Relaxed structures: OsP4

In OsP4, one Os atom in 6 was replaced by Mn, Co or Ru. All runs used one cell of 30 atoms, in which the atoms and the lattice relaxed.

OsP4 (P21/c), relaxed in r2SCAN:
{"group": "P2_1/c", "cell": {"a": 4.708, "b": 4.694, "c": 7.123, "beta": 99.64}, "sites": [["Os", "2a", 0, 0, 0], ["P", "4e", 0.2161, 0.69, 0.2486], ["P", "4e", 0.3781, 0.1517, 0.5891]]}

Mn substituting for Os in OsP4 (P21/c), 1 in 6, spin-polarized, relaxed in r2SCAN:
{"group": "P-1", "cell": {"a": 6.652, "b": 7.848, "c": 10.265, "alpha": 110.93, "beta": 94.71, "gamma": 108.5}, "sites": [["Mn", "1e", 0.5, 0.5, 0], ["Os", "1a", 0, 0, 0], ["Os", "2i", 0.1676, 0.8341, 0.334], ["Os", "2i", 0.3329, 0.6675, 0.6672], ["P", "2i", 0.0505, 0.5076, 0.76], ["P", "2i", 0.1368, 0.3027, 0.2119], ["P", "2i", 0.1378, 0.8017, 0.5534], ["P", "2i", 0.1622, 0.0995, 0.6881], ["P", "2i", 0.1724, 0.5658, 0.9805], ["P", "2i", 0.196, 0.864, 0.1131], ["P", "2i", 0.1973, 0.3653, 0.4539], ["P", "2i", 0.2845, 0.1637, 0.911], ["P", "2i", 0.3847, 0.1754, 0.426], ["P", "2i", 0.4688, 0.9699, 0.8797], ["P", "2i", 0.472, 0.4646, 0.2157], ["P", "2i", 0.4961, 0.7631, 0.3512]]}

Mn substituting for Os in OsP4 (P21/c), 1 in 6, spin-polarized, relaxed in PBEsol:
{"group": "P-1", "cell": {"a": 6.594, "b": 7.814, "c": 10.198, "alpha": 111.04, "beta": 94.62, "gamma": 108.47}, "sites": [["Mn", "1e", 0.5, 0.5, 0], ["Os", "1a", 0, 0, 0], ["Os", "2i", 0.168, 0.8346, 0.3346], ["Os", "2i", 0.3329, 0.6674, 0.6679], ["P", "2i", 0.0511, 0.5058, 0.76], ["P", "2i", 0.1362, 0.3021, 0.2109], ["P", "2i", 0.1387, 0.8005, 0.5535], ["P", "2i", 0.1607, 0.0998, 0.6874], ["P", "2i", 0.1779, 0.565, 0.9819], ["P", "2i", 0.1952, 0.864, 0.1132], ["P", "2i", 0.199, 0.3679, 0.4546], ["P", "2i", 0.2865, 0.1682, 0.9127], ["P", "2i", 0.3851, 0.1749, 0.4249], ["P", "2i", 0.4673, 0.9686, 0.8793], ["P", "2i", 0.4738, 0.4649, 0.213], ["P", "2i", 0.4949, 0.7637, 0.3507]]}

Co substituting for Os in OsP4 (P21/c), 1 in 6, spin-polarized, relaxed in r2SCAN:
{"group": "P-1", "cell": {"a": 6.693, "b": 7.787, "c": 10.215, "alpha": 110.28, "beta": 94.96, "gamma": 108.7}, "sites": [["Co", "1e", 0.5, 0.5, 0], ["Os", "1a", 0, 0, 0], ["Os", "2i", 0.1664, 0.834, 0.3345], ["Os", "2i", 0.3346, 0.6684, 0.6701], ["P", "2i", 0.0524, 0.5082, 0.7622], ["P", "2i", 0.136, 0.3032, 0.2098], ["P", "2i", 0.137, 0.8006, 0.5546], ["P", "2i", 0.1619, 0.0996, 0.6877], ["P", "2i", 0.1702, 0.5623, 0.9833], ["P", "2i", 0.1955, 0.8625, 0.1127], ["P", "2i", 0.1985, 0.3674, 0.454], ["P", "2i", 0.2873, 0.167, 0.9114], ["P", "2i", 0.3843, 0.1763, 0.4254], ["P", "2i", 0.4699, 0.9715, 0.8802], ["P", "2i", 0.4704, 0.4673, 0.2126], ["P", "2i", 0.4953, 0.7639, 0.352]]}

Co substituting for Os in OsP4 (P21/c), 1 in 6, spin-polarized, relaxed in PBEsol:
{"group": "P-1", "cell": {"a": 6.644, "b": 7.738, "c": 10.151, "alpha": 110.28, "beta": 94.96, "gamma": 108.61}, "sites": [["Co", "1e", 0.5, 0.5, 0], ["Os", "1a", 0, 0, 0], ["Os", "2i", 0.1665, 0.8342, 0.3349], ["Os", "2i", 0.335, 0.6683, 0.6707], ["P", "2i", 0.0539, 0.5067, 0.7625], ["P", "2i", 0.1346, 0.3025, 0.2086], ["P", "2i", 0.1377, 0.7996, 0.5545], ["P", "2i", 0.1606, 0.1001, 0.6871], ["P", "2i", 0.175, 0.5598, 0.9849], ["P", "2i", 0.1949, 0.8617, 0.1127], ["P", "2i", 0.1998, 0.37, 0.4547], ["P", "2i", 0.2877, 0.1702, 0.9128], ["P", "2i", 0.3845, 0.1757, 0.4245], ["P", "2i", 0.4688, 0.9704, 0.8798], ["P", "2i", 0.4713, 0.4673, 0.2108], ["P", "2i", 0.4938, 0.7647, 0.3517]]}

Ru substituting for Os in OsP4 (P21/c), 1 in 6, relaxed in r2SCAN:
{"group": "P-1", "cell": {"a": 6.653, "b": 7.854, "c": 10.297, "alpha": 110.71, "beta": 94.8, "gamma": 108.5}, "sites": [["Os", "1a", 0, 0, 0], ["Os", "2i", 0.1666, 0.8333, "1/3"], ["Os", "2i", 0.3333, 0.667, 0.6669], ["P", "2i", 0.0507, 0.5079, 0.7594], ["P", "2i", 0.1361, 0.3016, 0.2125], ["P", "2i", 0.1376, 0.8012, 0.5527], ["P", "2i", 0.1623, 0.0979, 0.687], ["P", "2i", 0.17, 0.5687, 0.9804], ["P", "2i", 0.1956, 0.8655, 0.114], ["P", "2i", 0.1973, 0.3651, 0.4542], ["P", "2i", 0.283, 0.1593, 0.9082], ["P", "2i", 0.3841, 0.1745, 0.4259], ["P", "2i", 0.4693, 0.9687, 0.8793], ["P", "2i", 0.4707, 0.4671, 0.2188], ["P", "2i", 0.4952, 0.7636, 0.3528], ["Ru", "1e", 0.5, 0.5, 0]]}

Ru substituting for Os in OsP4 (P21/c), 1 in 6, relaxed in PBEsol:
{"group": "P-1", "cell": {"a": 6.61, "b": 7.824, "c": 10.24, "alpha": 110.85, "beta": 94.71, "gamma": 108.46}, "sites": [["Os", "1a", 0, 0, 0], ["Os", "2i", 0.1666, 0.8334, 0.3334], ["Os", "2i", 0.3333, 0.667, 0.667], ["P", "2i", 0.0511, 0.5068, 0.7587], ["P", "2i", 0.135, 0.3001, 0.2117], ["P", "2i", 0.1385, 0.8005, 0.5523], ["P", "2i", 0.161, 0.0983, 0.6865], ["P", "2i", 0.172, 0.5681, 0.981], ["P", "2i", 0.1947, 0.866, 0.1143], ["P", "2i", 0.1985, 0.3668, 0.4549], ["P", "2i", 0.2831, 0.161, 0.9092], ["P", "2i", 0.3844, 0.1734, 0.4251], ["P", "2i", 0.4682, 0.9671, 0.8786], ["P", "2i", 0.4717, 0.4664, 0.218], ["P", "2i", 0.4939, 0.764, 0.3522], ["Ru", "1e", 0.5, 0.5, 0]]}
